Crystal record: Sc5Nb2O12 (C2/m)

This crystal was built from La5Nb2O12 (C2/m) by replacing La by Sc.

Structure relaxed by r2SCAN in our DFT code. Relaxed separately: PBEsol (our DFT code), the machine-learned potential MACE-MPA-0 and BEEF-vdW (VASP).

Computing times, on virtual CPUs of a shared AMD EPYC server
Method | k-points | One run
r2SCAN (our DFT code) | 6×6×4 | 82 s on 1 CPU
PBEsol (our DFT code) | 6×6×4 | 85 s on 1 CPU
BEEF-vdW (VASP) | 6×6×4 | not given
r2SCAN+D3(BJ) (our DFT code) | 6×6×4 | 53 s on 1 CPU
HSE06 (our DFT code) | 6×6×4 | 60 s on 6 CPUs
MACE-MPA-0 | n/a | under 1 s on 1 CPU
PBEsol+DMFT (w2dynamics) | 6×6×6 | not given
One run is the wall time to compute the 19-atom cell from scratch, at fixed geometry with those k-points, plus any analysis of its bands, orbitals and charges, which differs between methods. DMFT's k-points and times are for primitive cells, which can have fewer atoms, and one run covers its bands and all the iterations of its loop.

BEEF-vdW is a GGA with nonlocal correlation for dispersion forces, fitted with surface chemistry in mind. The density of states is a broadened average over interpolated bands, and can be 20% or more from the value at the Fermi level itself.

{"space_group": "C2/m (No. 12)", "abc_angstrom": [11.638, 5.621, 7.037], "angles": [90, 107.32, 90], "sites": [["O", "4i", 0.0116, 0, 0.2998], ["O", "4i", 0.5063, 0, 0.2939], ["O", "8j", 0.1508, 0.2513, 0.0625], ["O", "8j", 0.3261, 0.2355, 0.3958], ["Nb", "4h", 0, 0.2437, 0.5], ["Sc", "2a", 0, 0, 0], ["Sc", "4i", 0.295, 0, 0.1356], ["Sc", "4i", 0.6887, 0, 0.3031]]}

At 0 K, r2SCAN finds no imaginary vibration at the zone centre.

Property | r2SCAN | PBEsol | MACE-MPA-0 | BEEF-vdW
Formation energy (eV/atom) | −3.446 | −3.246 | −3.294 | −3.222
Volume per atom (Å³) | 11.57 | 11.40 | 11.98 | 11.96
Bulk modulus (GPa) | n/a | 168 | 143 | n/a
Density of states within 0.4 eV of E_F (states/eV per atom) | 0.06 | 0.06 | n/a | 0.07
Shear modulus (GPa) | n/a | 41 | 56 | n/a
Debye temperature from elasticity (K) | n/a | 444 | 519 | n/a
Highest phonon at Γ (cm⁻¹) | 786 | 774 | 707 | n/a

It has no band gap in r2SCAN, and the states at the Fermi level are mainly Nb d and O p. It has none in HSE06 either. Dynamical mean-field theory (PBEsol+DMFT in w2dynamics; U = 3.1 eV and J = 0.48 eV on Nb d; a static U of 8 eV on O p) describes the paramagnet at 600 K. Such results depend on U and J, and some true Mott insulators stay metals. The paramagnet is a Fermi liquid. It has a mass enhancement of 1.1 and no large unscreened d moment.